Relaxed structures: TaC

Biaxial strain was applied to TaC in the (001) plane. Positive strain is tensile. The atoms and the rest of the lattice relaxed, so that the only stress is the imposed one.

TaC (Fm-3m), -0.5% biaxial strain in the (001) plane, relaxed in PBEsol (our DFT code):
{"group": "I4/mmm", "cell": {"a": 3.124, "c": 4.445}, "sites": [["C", "2b", 0, 0, 0.5], ["Ta", "2a", 0, 0, 0]]}

TaC (Fm-3m), -0.5% biaxial strain in the (001) plane, relaxed in r2SCAN (our DFT code):
{"group": "I4/mmm", "cell": {"a": 3.139, "c": 4.468}, "sites": [["C", "2b", 0, 0, 0.5], ["Ta", "2a", 0, 0, 0]]}

TaC (Fm-3m), +0.5% biaxial strain in the (001) plane, relaxed in PBEsol (our DFT code):
{"group": "I4/mmm", "cell": {"a": 3.155, "c": 4.434}, "sites": [["C", "2b", 0, 0, 0.5], ["Ta", "2a", 0, 0, 0]]}

TaC (Fm-3m), +0.5% biaxial strain in the (001) plane, relaxed in r2SCAN (our DFT code):
{"group": "I4/mmm", "cell": {"a": 3.171, "c": 4.456}, "sites": [["C", "2b", 0, 0, 0.5], ["Ta", "2a", 0, 0, 0]]}

TaC (Fm-3m), +0.5% biaxial strain in the (001) plane, relaxed in revPBE (SIESTA):
{"group": "I4/mmm", "cell": {"a": 3.194, "c": 4.488}, "sites": [["C", "2b", 0, 0, 0.5], ["Ta", "2a", 0, 0, 0]]}

TaC (Fm-3m), +1% biaxial strain in the (001) plane, relaxed in PBEsol (our DFT code):
{"group": "I4/mmm", "cell": {"a": 3.171, "c": 4.428}, "sites": [["C", "2b", 0, 0, 0.5], ["Ta", "2a", 0, 0, 0]]}

TaC (Fm-3m), +1% biaxial strain in the (001) plane, relaxed in PBE (VASP):
{"group": "I4/mmm", "cell": {"a": 3.198, "c": 4.467}, "sites": [["C", "2b", 0, 0, 0.5], ["Ta", "2a", 0, 0, 0]]}

TaC (Fm-3m), +1% biaxial strain in the (001) plane, relaxed in r2SCAN (our DFT code):
{"group": "I4/mmm", "cell": {"a": 3.187, "c": 4.45}, "sites": [["C", "2b", 0, 0, 0.5], ["Ta", "2a", 0, 0, 0]]}

TaC (Fm-3m), +1% biaxial strain in the (001) plane, relaxed in revPBE (SIESTA):
{"group": "I4/mmm", "cell": {"a": 3.21, "c": 4.48}, "sites": [["C", "2b", 0, 0, 0.5], ["Ta", "2a", 0, 0, 0]]}

TaC (Fm-3m), +1% biaxial strain in the (001) plane, other dimensions held, relaxed in PBEsol (our DFT code):
{"group": "I4/mmm", "cell": {"a": 3.171, "c": 4.44}, "sites": [["C", "2b", 0, 0, 0.5], ["Ta", "2a", 0, 0, 0]]}

TaC (Fm-3m), +1% biaxial strain in the (001) plane, other dimensions held, relaxed in r2SCAN (our DFT code):
{"group": "I4/mmm", "cell": {"a": 3.187, "c": 4.462}, "sites": [["C", "2b", 0, 0, 0.5], ["Ta", "2a", 0, 0, 0]]}

TaC (Fm-3m), +1% biaxial strain in the (001) plane, other dimensions held, relaxed in revPBE (SIESTA):
{"group": "I4/mmm", "cell": {"a": 3.21, "c": 4.495}, "sites": [["C", "2b", 0, 0, 0.5], ["Ta", "2a", 0, 0, 0]]}
